Tetragonal CaB2Se4 from first principles

This crystal was modelled from CaB2S4 (I4/m) by replacing S by Se.

How was it computed?
HSE06: hybrid DFT (our DFT code), gave the structure
r2SCAN: meta-GGA DFT (our DFT code), relaxed for itself
RPA@r2SCAN: random-phase approximation (VASP), at the HSE06 geometry

Computing times, on virtual CPUs of a shared AMD EPYC server
Method | k-points | One run
HSE06 (our DFT code) | 6×6×6 | 72 s on 4 CPUs
HSE06 (VASP) | 3×3×3 | not given
r2SCAN (our DFT code) | 6×6×6 | 40 s on 1 CPU
MS2 (VASP) | 6×6×6 | not given
MN15-L (VASP) | 6×6×6 | not given
RS-DDH (VASP) | 3×3×3 | not given
RPA@r2SCAN (VASP) | n/a | not given
One run is the wall time to compute the 7-atom cell from scratch, at fixed geometry with those k-points, plus any analysis of its bands, orbitals and charges, which differs between methods. One run of RS-DDH (VASP) leaves out the run for its permittivity. Semilocal runs correct the energies, forces and stresses of HSE06 (VASP) for a coarse k-mesh, and a single run's time leaves them out. The RPA's time for a cell covers about twenty starts of its program, on the primitive cell and several k-meshes, which count as one run.

A machine-learned potential finds that this structure, once disturbed, distorts and gains at least 60 meV per atom. The RPA's numerical error is about 5 meV per atom in a crystal with a clear gap and 15 in one without, or at times three times that, so it doesn't resolve smaller differences.

What does the calculation predict?
Property | HSE06 | r2SCAN | RPA@r2SCAN
Band gap (eV) | 2.89 | 2.26 | n/a
Formation energy (eV/atom) | −0.678 | −0.698 | −0.730
Volume per atom (Å³) | 22.20 | 22.04 | n/a
Harmonic-mean electron mass (m_e) | 0.875 | 0.862 | n/a
Harmonic-mean hole mass (m_e) | 0.71 | 0.76 | n/a

In HSE06 the gap is indirect. The cohesive energies that follow leave out zero-point motion and spin-orbit coupling. Auxiliary-field quantum Monte Carlo (AFQMC, in our DFT code with VASP) gives a cohesive energy of 4.20 ± 0.07 eV/atom at the HSE06 geometry, while PBEsol gives 4.50, r2SCAN gives 4.20, Hartree-Fock gives 2.64 and the RPA on Hartree-Fock's orbitals gives 3.88.

What is known of its stability?
At 0 K, PBEsol in our DFT code finds it unstable, with imaginary vibration at the zone centre (down to 102i cm⁻¹).

Where are the atoms?
The crystal is tetragonal (I4/m). Its primitive cell in extended XYZ format, in Å:
7
Lattice="-3.7609 3.7609 2.7467 3.7609 -3.7609 2.7467 3.7609 3.7609 -2.7467" pbc="T T T"
B 0 3.761 1.373
B 3.761 0 1.373
Se 2.734 1.147 0
Se 1.027 2.614 2.747
Se 1.147 4.788 0
Se 2.614 -1.027 2.747
Ca 0 0 0

Ca has 4 Se at 2.97 Å; B has 4 Se at 2.06 Å.